Relaxed structures: IrNi2Cu2Al5

Biaxial strain was applied to IrNi2Cu2Al5 in the (001) plane. Positive strain is tensile. Indices refer to the conventional cell of the ordered crystal (Cm). The atoms and the rest of the lattice relaxed, so that the only stress is the imposed one.

IrNi2Cu2Al5 (Cm), relaxed in PBE (VASP):
{"group": "Cm", "cell": {"a": 12.037, "b": 4.034, "c": 6.804, "beta": 122.44}, "sites": [["Al", "2a", 0.1318, 0.5, 0.2391], ["Al", "2a", 0.1489, 0, 0.8548], ["Al", "2a", 0.3468, 0.5, 0.155], ["Al", "2a", 0.3726, 0, 0.7563], ["Al", "2a", 0.4971, 0, 0.4723], ["Cu", "2a", 0.2368, 0.5, 0.7215], ["Cu", "2a", 0.3917, 0.5, 0.5511], ["Ir", "2a", 0.4979, 0.5, 0.0055], ["Ni", "2a", 0.1131, 0, 0.4616], ["Ni", "2a", 0.2633, 0, 0.2828]]}

IrNi2Cu2Al5 (Cm), -2% biaxial strain in the (001) plane, relaxed in PBE (VASP):
{"group": "Cm", "cell": {"a": 11.796, "b": 3.953, "c": 6.836, "beta": 121.55}, "sites": [["Al", "2a", 0.0028, 0.5, 0.5249], ["Al", "2a", 0.1267, 0.5, 0.2448], ["Al", "2a", 0.1538, 0, 0.845], ["Al", "2a", 0.3494, 0.5, 0.1452], ["Al", "2a", 0.3692, 0, 0.7585], ["Cu", "2a", 0.1087, 0, 0.4497], ["Cu", "2a", 0.2634, 0, 0.2765], ["Ir", "2a", 0.0021, 0, 0.996], ["Ni", "2a", 0.237, 0.5, 0.7194], ["Ni", "2a", 0.3869, 0.5, 0.54]]}

IrNi2Cu2Al5 (Cm), -1% biaxial strain in the (001) plane, relaxed in PBE (VASP):
{"group": "Cm", "cell": {"a": 11.917, "b": 3.994, "c": 6.817, "beta": 121.99}, "sites": [["Al", "2a", 0.1314, 0.5, 0.2404], ["Al", "2a", 0.1498, 0, 0.8548], ["Al", "2a", 0.3465, 0.5, 0.155], ["Al", "2a", 0.3729, 0, 0.7557], ["Al", "2a", 0.4971, 0, 0.4736], ["Cu", "2a", 0.2367, 0.5, 0.7225], ["Cu", "2a", 0.3917, 0.5, 0.5508], ["Ir", "2a", 0.4979, 0.5, 0.0048], ["Ni", "2a", 0.113, 0, 0.4607], ["Ni", "2a", 0.2631, 0, 0.2817]]}

IrNi2Cu2Al5 (Cm), +1% biaxial strain in the (001) plane, relaxed in PBE (VASP):
{"group": "Cm", "cell": {"a": 12.158, "b": 4.074, "c": 6.795, "beta": 122.92}, "sites": [["Al", "2a", 0.003, 0.5, 0.5291], ["Al", "2a", 0.1276, 0.5, 0.2428], ["Al", "2a", 0.1527, 0, 0.8449], ["Al", "2a", 0.352, 0.5, 0.1452], ["Al", "2a", 0.3679, 0, 0.7624], ["Cu", "2a", 0.1085, 0, 0.4487], ["Cu", "2a", 0.2631, 0, 0.2796], ["Ir", "2a", 0.0021, 0, 0.9938], ["Ni", "2a", 0.2364, 0.5, 0.716], ["Ni", "2a", 0.3867, 0.5, 0.5375]]}

IrNi2Cu2Al5 (Cm), +2% biaxial strain in the (001) plane, relaxed in PBE (VASP):
{"group": "Cm", "cell": {"a": 12.278, "b": 4.115, "c": 6.791, "beta": 123.43}, "sites": [["Al", "2a", 0.003, 0.5, 0.5304], ["Al", "2a", 0.1278, 0.5, 0.242], ["Al", "2a", 0.1521, 0, 0.8447], ["Al", "2a", 0.3529, 0.5, 0.1451], ["Al", "2a", 0.3677, 0, 0.764], ["Cu", "2a", 0.1089, 0, 0.4487], ["Cu", "2a", 0.263, 0, 0.2806], ["Ir", "2a", 0.0021, 0, 0.9931], ["Ni", "2a", 0.2362, 0.5, 0.7148], ["Ni", "2a", 0.3864, 0.5, 0.5364]]}

IrNi2Cu2Al5 (Cm), +2% biaxial strain in the (001) plane, other dimensions held, relaxed in PBE (VASP):
{"group": "Cm", "cell": {"a": 12.278, "b": 4.115, "c": 6.843, "beta": 122.96}, "sites": [["Al", "2a", 0.003, 0.5, 0.5294], ["Al", "2a", 0.1272, 0.5, 0.2413], ["Al", "2a", 0.1515, 0, 0.844], ["Al", "2a", 0.3529, 0.5, 0.1455], ["Al", "2a", 0.3683, 0, 0.764], ["Cu", "2a", 0.1093, 0, 0.4488], ["Cu", "2a", 0.2628, 0, 0.2798], ["Ir", "2a", 0.002, 0, 0.9938], ["Ni", "2a", 0.2364, 0.5, 0.7162], ["Ni", "2a", 0.3866, 0.5, 0.5372]]}
